NdCoAl (Pnma)

The starting structure is that of TbIrSi (Pnma), with Tb replaced by Nd, Ir replaced by Co, and Si replaced by Al.

VASP relaxed the atoms and the lattice in PBE, with PBE PAW potentials (Al, Co, Nd_3), a 520 eV cutoff, Gaussian smearing of 0.1 eV and 4×6×4 k-points along the computed cell's own vectors. The spins are collinear and spin–orbit coupling is left out, so no moment has an orbital part. An atom's moment is the part within a sphere round it, so the atoms' moments needn't add up to the cell's.

Computing times, on virtual CPUs of a shared Intel Xeon server
Method | k-points | Work | Runs | Total CPU time
PBE (VASP) | 4×6×4 | 1 cell of 12 atoms, relaxed | 6 | 4 h
A total includes any relaxation, mostly from another method's geometry, and further runs for band edges, spin states, other properties or references, whose cells and meshes can differ.

The 4f electrons of Nd are frozen in the core, as in Nd³⁺, so no computed moment includes theirs. By Hund's rules the free ion has 3.27 μB, from spin and orbit together, and a crystal's field can lower that. The PBE formation energy is against the pure elements, each relaxed by the same method, and has no fitted corrections. In a test on known compounds, such values lay typically 0.05 eV per atom from measured enthalpies, and over 0.18 in one case of ten. It doesn't show whether the crystal is stable against other compounds.

The crystal is orthorhombic (Pnma). Its 12-atom cell in fractional coordinates:
a, b, c = 7.485, 4.607, 6.675 Å; α, β, γ = 90°, 90°, 90°
Al 0.8179 0.25 0.8771
Al 0.3179 0.25 0.6229
Al 0.1821 0.75 0.1229
Al 0.6821 0.75 0.3771
Co 0.6402 0.25 0.5623
Co 0.1402 0.25 0.9377
Co 0.8598 0.75 0.0623
Co 0.3598 0.75 0.4377
Nd 0.5412 0.75 0.8169
Nd 0.9588 0.25 0.3169
Nd 0.0412 0.75 0.6831
Nd 0.4588 0.25 0.1831

Spin moments in μB, without the 4f electrons of Nd, in the same order of atoms:
PBE: 0.00 0.00 0.00 0.00 0.00 0.00 0.00 0.00 0.00 0.00 0.00 0.00

Property | Method and value
Net spin moment of the 12-atom cell, without the 4f electrons of Nd | PBE gives 0.00 μB
Formation energy | PBE gives −0.356 eV/atom
Volume | PBE gives 19.18 Å³ per atom

In PBE the state given has no atom with a moment of 0.1 μB or more, and no gap or one of under 0.1 eV. Its spins started with sizes of 2.5 μB on Co. The crystal was first relaxed from a start with parallel spins, and two other patterns of signs were then tried at that geometry. Both ended with much the same moments as the first. An order that wasn't tried may lie lower. The relaxation kept the symmetry of the atoms and their starting spins. Any distortions of under 0.02 Å were then averaged out.